Relaxed structures: Zr5Sb3

One point defect at a time was put into Zr5Sb3: Zr vacancy (8-fold site); Zr vacancy (5-fold site); Zr interstitial. The perfect cell has 32 atoms. Its lattice was held, and the atoms relaxed.

Zr5Sb3 (P63/mcm), relaxed in r2SCAN:
{"group": "P6_3/mcm", "cell": {"a": 8.486, "c": 5.79}, "sites": [["Sb", "6g", 0, 0.3864, 0.75], ["Zr", "4d", "1/3", "2/3", 0], ["Zr", "6g", 0, 0.2548, 0.25]]}

Zr5Sb3 (P63/mcm), relaxed in PBEsol:
{"group": "P6_3/mcm", "cell": {"a": 8.395, "c": 5.728}, "sites": [["Sb", "6g", 0, 0.3879, 0.75], ["Zr", "4d", "1/3", "2/3", 0], ["Zr", "6g", 0, 0.253, 0.25]]}

A neutral Zr vacancy (8-fold site) in Zr5Sb3 (P63/mcm), 32-atom cell, relaxed in r2SCAN:
{"group": "P312", "cell": {"a": 8.486, "c": 11.579}, "sites": [["Sb", "6l", 0.335, 0.0526, 0.3763], ["Sb", "6l", 0.3397, 0.0613, 0.8788], ["Zr", "1a", 0, 0, 0], ["Zr", "1b", 0, 0, 0.5], ["Zr", "1f", "2/3", "1/3", 0.5], ["Zr", "2g", 0, 0, 0.2501], ["Zr", "2i", "2/3", "1/3", 0.2437], ["Zr", "6l", 0.0755, 0.4074, 0.6296], ["Zr", "6l", 0.0904, 0.4199, 0.1302]]}

A neutral Zr vacancy (8-fold site) in Zr5Sb3 (P63/mcm), 32-atom cell, relaxed in PBEsol:
{"group": "P312", "cell": {"a": 8.395, "c": 11.455}, "sites": [["Sb", "6l", 0.335, 0.0548, 0.3758], ["Sb", "6l", 0.3405, 0.0624, 0.8794], ["Zr", "1a", 0, 0, 0], ["Zr", "1b", 0, 0, 0.5], ["Zr", "1f", "2/3", "1/3", 0.5], ["Zr", "2g", 0, 0, 0.2495], ["Zr", "2i", "2/3", "1/3", 0.2435], ["Zr", "6l", 0.0783, 0.4103, 0.6291], ["Zr", "6l", 0.0913, 0.4202, 0.1297]]}

A neutral Zr vacancy (5-fold site) in Zr5Sb3 (P63/mcm), 32-atom cell, relaxed in r2SCAN:
{"group": "Amm2", "cell": {"a": 11.579, "b": 14.699, "c": 8.486}, "sites": [["Sb", "2a", 0, 0, 0.3796], ["Sb", "2b", 0.5, 0, 0.3913], ["Sb", "4c", 0.2506, 0, 0.6156], ["Sb", "4d", 0, 0.1927, 0.8058], ["Sb", "4e", 0.5, 0.1775, 0.8076], ["Sb", "8f", 0.2501, 0.1944, 0.1939], ["Zr", "2a", 0, 0, 0.738], ["Zr", "4c", 0.2532, 0, 0.2502], ["Zr", "4d", 0, 0.1311, 0.1267], ["Zr", "4e", 0.5, 0.1328, 0.1378], ["Zr", "8f", 0.1244, 0.1654, 0.4989], ["Zr", "8f", 0.2473, 0.1261, 0.8745], ["Zr", "8f", 0.375, 0.1684, 0.4969]]}

A neutral Zr vacancy (5-fold site) in Zr5Sb3 (P63/mcm), 32-atom cell, relaxed in PBEsol:
{"group": "Amm2", "cell": {"a": 11.455, "b": 14.541, "c": 8.395}, "sites": [["Sb", "2a", 0, 0, 0.6173], ["Sb", "2b", 0.5, 0, 0.6045], ["Sb", "4c", 0.252, 0, 0.3862], ["Sb", "4d", 0, 0.1939, 0.1955], ["Sb", "4e", 0.5, 0.1775, 0.1931], ["Sb", "8f", 0.25, 0.1947, 0.8061], ["Zr", "2a", 0, 0, 0.2592], ["Zr", "4c", 0.2533, 0, 0.7491], ["Zr", "4d", 0, 0.1293, 0.8747], ["Zr", "4e", 0.5, 0.1314, 0.8619], ["Zr", "8f", 0.1247, 0.1657, 0.5013], ["Zr", "8f", 0.2461, 0.1255, 0.1254], ["Zr", "8f", 0.3753, 0.1692, 0.5035]]}

A neutral Zr interstitial in Zr5Sb3 (P63/mcm), 32-atom cell, relaxed in r2SCAN:
{"group": "P-62m", "cell": {"a": 8.486, "c": 11.579}, "sites": [["Sb", "3f", 0, 0.3573, 0], ["Sb", "3g", 0, 0.3774, 0.5], ["Sb", "6i", 0, 0.6043, 0.254], ["Zr", "1a", 0, 0, 0], ["Zr", "3f", 0, 0.6886, 0], ["Zr", "3g", 0, 0.7329, 0.5], ["Zr", "4h", "1/3", "2/3", 0.1242], ["Zr", "4h", "1/3", "2/3", 0.3774], ["Zr", "6i", 0, 0.2378, 0.2454]]}

A neutral Zr interstitial in Zr5Sb3 (P63/mcm), 32-atom cell, relaxed in PBEsol:
{"group": "P-62m", "cell": {"a": 8.395, "c": 11.455}, "sites": [["Sb", "3f", 0, 0.3589, 0], ["Sb", "3g", 0, 0.3806, 0.5], ["Sb", "6i", 0, 0.6043, 0.2539], ["Zr", "1a", 0, 0, 0], ["Zr", "3f", 0, 0.6903, 0], ["Zr", "3g", 0, 0.7366, 0.5], ["Zr", "4h", "1/3", "2/3", 0.1241], ["Zr", "4h", "1/3", "2/3", 0.3771], ["Zr", "6i", 0, 0.2391, 0.2467]]}
